Relaxed structures: CB4Cl6O

In CB4Cl6O, every B atom was replaced by Al, Ga or In. Each began in the structure of CB4Cl6O, and the atoms and the lattice relaxed within its symmetry.

CB4Cl6O (R3m), relaxed in r2SCAN+D3(BJ) (our DFT code):
{"group": "R3m", "cell": {"a": 10.896, "c": 7.462}, "sites": [["B", "3a", 0, 0, 0.0005], ["B", "9b", 0.0862, 0.1724, 0.9317], ["C", "3a", 0, 0, 0.2014], ["Cl", "9b", 0.0204, 0.5102, 0.7527], ["Cl", "9b", 0.1084, 0.2169, 0.7044], ["O", "3a", 0, 0, 0.3526]]}

CB4Cl6O (R3m), relaxed in r2SCAN+D3(BJ)-ATM (our DFT code):
{"group": "R3m", "cell": {"a": 10.928, "c": 7.488}, "sites": [["B", "3a", 0, 0, 0.0005], ["B", "9b", 0.086, 0.1719, 0.9318], ["C", "3a", 0, 0, 0.2008], ["Cl", "9b", 0.0212, 0.5106, 0.7522], ["Cl", "9b", 0.1081, 0.2162, 0.7053], ["O", "3a", 0, 0, 0.3515]]}

CB4Cl6O (R3m), relaxed in HSE06+D3(BJ) (our DFT code):
{"group": "R3m", "cell": {"a": 10.964, "c": 7.489}, "sites": [["B", "3a", 0, 0, 0.9995], ["B", "9b", 0.0856, 0.1711, 0.9318], ["C", "3a", 0, 0, 0.2004], ["Cl", "9b", 0.0233, 0.5116, 0.7522], ["Cl", "9b", 0.1081, 0.2162, 0.7062], ["O", "3a", 0, 0, 0.3502]]}

CB4Cl6O (R3m), relaxed in LDA (SIESTA):
{"group": "R3m", "cell": {"a": 10.385, "c": 7.035}, "sites": [["B", "3a", 0, 0, 0.9994], ["B", "9b", 0.0906, 0.1812, 0.9288], ["C", "3a", 0, 0, 0.2119], ["Cl", "9b", 0.0067, 0.5034, 0.7626], ["Cl", "9b", 0.1048, 0.5524, 0.3534], ["O", "3a", 0, 0, 0.3751]]}

CAl4Cl6O (R3m), unstable to distortion according to a learned potential, relaxed in r2SCAN+D3(BJ) (our DFT code):
{"group": "R3m", "cell": {"a": 12.449, "c": 7.016}, "sites": [["Al", "3a", 0, 0, 0.9351], ["Al", "9b", 0.0987, 0.5493, 0.5873], ["C", "3a", 0, 0, 0.2221], ["Cl", "9b", 0.0002, 0.5001, 0.3204], ["Cl", "9b", 0.1792, 0.3583, 0.1524], ["O", "3a", 0, 0, 0.3833]]}

CAl4Cl6O (R3m), unstable to distortion according to a learned potential, relaxed in r2SCAN+D3(BJ)-ATM (our DFT code):
{"group": "R3m", "cell": {"a": 12.469, "c": 7.032}, "sites": [["Al", "3a", 0, 0, 0.9352], ["Al", "9b", 0.0989, 0.5495, 0.5872], ["C", "3a", 0, 0, 0.2216], ["Cl", "9b", 0.0005, 0.5003, 0.3211], ["Cl", "9b", 0.1788, 0.3577, 0.1522], ["O", "3a", 0, 0, 0.3824]]}

CAl4Cl6O (R3m), unstable to distortion according to a learned potential, relaxed in HSE06+D3(BJ) (our DFT code):
{"group": "R3m", "cell": {"a": 12.369, "c": 6.994}, "sites": [["Al", "3a", 0, 0, 0.9334], ["Al", "9b", 0.0978, 0.5489, 0.5863], ["C", "3a", 0, 0, 0.2255], ["Cl", "9b", 0.1682, 0.3364, 0.6535], ["Cl", "9b", 0.1799, 0.3598, 0.1521], ["O", "3a", 0, 0, 0.3859]]}

CGa4Cl6O (R3m), unstable to distortion according to a learned potential, relaxed in r2SCAN+D3(BJ) (our DFT code):
{"group": "R3m", "cell": {"a": 12.214, "c": 7.03}, "sites": [["C", "3a", 0, 0, 0.2395], ["Cl", "9b", 0.1674, 0.3348, 0.6479], ["Cl", "9b", 0.1792, 0.3585, 0.1496], ["Ga", "3a", 0, 0, 0.9396], ["Ga", "9b", 0.1058, 0.5529, 0.5833], ["O", "3a", 0, 0, 0.3991]]}

CGa4Cl6O (R3m), unstable to distortion according to a learned potential, relaxed in r2SCAN+D3(BJ)-ATM (our DFT code):
{"group": "R3m", "cell": {"a": 12.233, "c": 7.05}, "sites": [["C", "3a", 0, 0, 0.2388], ["Cl", "9b", 0.1672, 0.3345, 0.6488], ["Cl", "9b", 0.179, 0.3579, 0.1493], ["Ga", "3a", 0, 0, 0.9397], ["Ga", "9b", 0.106, 0.553, 0.5834], ["O", "3a", 0, 0, 0.398]]}

CGa4Cl6O (R3m), unstable to distortion according to a learned potential, relaxed in HSE06+D3(BJ) (our DFT code):
{"group": "R3m", "cell": {"a": 12.213, "c": 7.015}, "sites": [["C", "3a", 0, 0, 0.2443], ["Cl", "9b", 0.1679, 0.3358, 0.6468], ["Cl", "9b", 0.18, 0.3599, 0.1489], ["Ga", "3a", 0, 0, 0.9381], ["Ga", "9b", 0.1048, 0.5524, 0.5827], ["O", "3a", 0, 0, 0.4033]]}

CIn4Cl6O (R3m), unstable to distortion according to a learned potential, relaxed in r2SCAN+D3(BJ) (our DFT code):
{"group": "R3m", "cell": {"a": 13.175, "c": 7.226}, "sites": [["C", "3a", 0, 0, 0.2672], ["Cl", "9b", 0.1784, 0.3567, 0.6358], ["Cl", "9b", 0.1914, 0.3827, 0.1506], ["In", "3a", 0, 0, 0.9242], ["In", "9b", 0.0941, 0.5471, 0.5826], ["O", "3a", 0, 0, 0.4223]]}

CIn4Cl6O (R3m), unstable to distortion according to a learned potential, relaxed in r2SCAN+D3(BJ)-ATM (our DFT code):
{"group": "R3m", "cell": {"a": 13.19, "c": 7.245}, "sites": [["C", "3a", 0, 0, 0.2659], ["Cl", "9b", 0.1785, 0.357, 0.6369], ["Cl", "9b", 0.191, 0.382, 0.1508], ["In", "3a", 0, 0, 0.9235], ["In", "9b", 0.0942, 0.5471, 0.5825], ["O", "3a", 0, 0, 0.4206]]}

CIn4Cl6O (R3m), unstable to distortion according to a learned potential, relaxed in HSE06+D3(BJ) (our DFT code):
{"group": "R3m", "cell": {"a": 13.133, "c": 7.148}, "sites": [["C", "3a", 0, 0, 0.2823], ["Cl", "9b", 0.1761, 0.3523, 0.6288], ["Cl", "9b", 0.1929, 0.3858, 0.1453], ["In", "3a", 0, 0, 0.9347], ["In", "9b", 0.0941, 0.5471, 0.581], ["O", "3a", 0, 0, 0.4383]]}
